Relaxed structures: In3P2Sb

In In3P2Sb, one Sb atom in 4 was replaced by Se, Te or Bi. All runs used one cell of 24 atoms, in which the atoms and the lattice relaxed.

Se substituting for Sb in In3P2Sb (P3m1), 1 in 4, relaxed in PBE (VASP):
{"group": "P3m1", "cell": {"a": 8.728, "c": 10.729}, "sites": [["In", "1a", 0, 0, 0.6857], ["In", "1b", "1/3", "2/3", 0.3041], ["In", "1c", "2/3", "1/3", 0.0054], ["In", "3d", 0.1656, 0.3313, 0.9983], ["In", "3d", 0.3342, 0.1671, 0.3139], ["In", "3d", 0.5007, 0.0015, 0.6891], ["P", "1b", "1/3", "2/3", 0.0657], ["P", "1c", "2/3", "1/3", 0.7625], ["P", "3d", 0.1661, 0.3323, 0.7556], ["P", "3d", 0.3303, 0.1652, 0.0745], ["Sb", "3d", 0.0059, 0.503, 0.4219], ["Se", "1a", 0, 0, 0.4166]]}

Te substituting for Sb in In3P2Sb (P3m1), 1 in 4, relaxed in PBE (VASP):
{"group": "P3m1", "cell": {"a": 8.774, "c": 10.801}, "sites": [["In", "1a", 0, 0, 0.6983], ["In", "1b", "1/3", "2/3", 0.3057], ["In", "1c", "2/3", "1/3", 0.0007], ["In", "3d", 0.1667, 0.3334, 0.9997], ["In", "3d", 0.3462, 0.1731, 0.309], ["In", "3d", 0.5008, 0.0016, 0.6889], ["P", "1b", "1/3", "2/3", 0.0688], ["P", "1c", "2/3", "1/3", 0.7599], ["P", "3d", 0.1673, 0.3345, 0.7581], ["P", "3d", 0.3322, 0.1661, 0.0716], ["Sb", "3d", 0.0056, 0.5028, 0.4216], ["Te", "1a", 0, 0, 0.4196]]}

Bi substituting for Sb in In3P2Sb (P3m1), 1 in 4, relaxed in PBE (VASP):
{"group": "P3m1", "cell": {"a": 8.761, "c": 10.787}, "sites": [["Bi", "1a", 0, 0, 0.4229], ["In", "1a", 0, 0, 0.6947], ["In", "1b", "1/3", "2/3", 0.3125], ["In", "1c", "2/3", "1/3", 0.9976], ["In", "3d", 0.1673, 0.3346, 0.0006], ["In", "3d", 0.3378, 0.1689, 0.3087], ["In", "3d", 0.5001, 0.0003, 0.687], ["P", "1b", "1/3", "2/3", 0.0744], ["P", "1c", "2/3", "1/3", 0.7571], ["P", "3d", 0.1675, 0.335, 0.7597], ["P", "3d", 0.3342, 0.1671, 0.0708], ["Sb", "3d", 0.5, 0.0001, 0.4202]]}
